Relaxed structures: InGa4As2Sb3

Biaxial strain was applied to InGa4As2Sb3 in the (0001) plane. Positive strain is tensile. Indices refer to the conventional cell of the ordered crystal (R3m). The atoms and the rest of the lattice relaxed, so that the only stress is the imposed one.

InGa4As2Sb3 (R3m), +1% biaxial strain in the (0001) plane, relaxed in PBEsol (VASP):
{"group": "R3m", "cell": {"a": 4.302, "c": 51.905}, "sites": [["As", "3a", 0, 0, 0.0466], ["As", "3a", 0, 0, 0.2508], ["Ga", "3a", 0, 0, 0.2035], ["Ga", "3a", 0, 0, 0.5977], ["Ga", "3a", 0, 0, 0.802], ["Ga", "3a", 0, 0, 0.9993], ["In", "3a", 0, 0, 0.397], ["Sb", "3a", 0, 0, 0.4514], ["Sb", "3a", 0, 0, 0.6489], ["Sb", "3a", 0, 0, 0.8529]]}

InGa4As2Sb3 (R3m), +2% biaxial strain in the (0001) plane, relaxed in PBEsol (VASP):
{"group": "R3m", "cell": {"a": 4.345, "c": 51.645}, "sites": [["As", "3a", 0, 0, 0.7491], ["As", "3a", 0, 0, 0.9533], ["Ga", "3a", 0, 0, 0.0008], ["Ga", "3a", 0, 0, 0.1982], ["Ga", "3a", 0, 0, 0.4024], ["Ga", "3a", 0, 0, 0.7967], ["In", "3a", 0, 0, 0.6032], ["Sb", "3a", 0, 0, 0.147], ["Sb", "3a", 0, 0, 0.3509], ["Sb", "3a", 0, 0, 0.5485]]}

InGa4As2Sb3 (R3m), +3% biaxial strain in the (0001) plane, relaxed in PBEsol (VASP):
{"group": "R3m", "cell": {"a": 4.387, "c": 51.394}, "sites": [["As", "3a", 0, 0, 0.0469], ["As", "3a", 0, 0, 0.251], ["Ga", "3a", 0, 0, 0.2031], ["Ga", "3a", 0, 0, 0.5975], ["Ga", "3a", 0, 0, 0.8017], ["Ga", "3a", 0, 0, 0.9991], ["In", "3a", 0, 0, 0.3967], ["Sb", "3a", 0, 0, 0.4517], ["Sb", "3a", 0, 0, 0.6492], ["Sb", "3a", 0, 0, 0.8531]]}

InGa4As2Sb3 (R3m), +3% biaxial strain in the (0001) plane, other dimensions held, relaxed in PBEsol (VASP):
{"group": "R3m", "cell": {"a": 4.387, "c": 52.163}, "sites": [["As", "3a", 0, 0, 0.0467], ["As", "3a", 0, 0, 0.2508], ["Ga", "3a", 0, 0, 0.2033], ["Ga", "3a", 0, 0, 0.5977], ["Ga", "3a", 0, 0, 0.8018], ["Ga", "3a", 0, 0, 0.9993], ["In", "3a", 0, 0, 0.3968], ["Sb", "3a", 0, 0, 0.4515], ["Sb", "3a", 0, 0, 0.6491], ["Sb", "3a", 0, 0, 0.853]]}
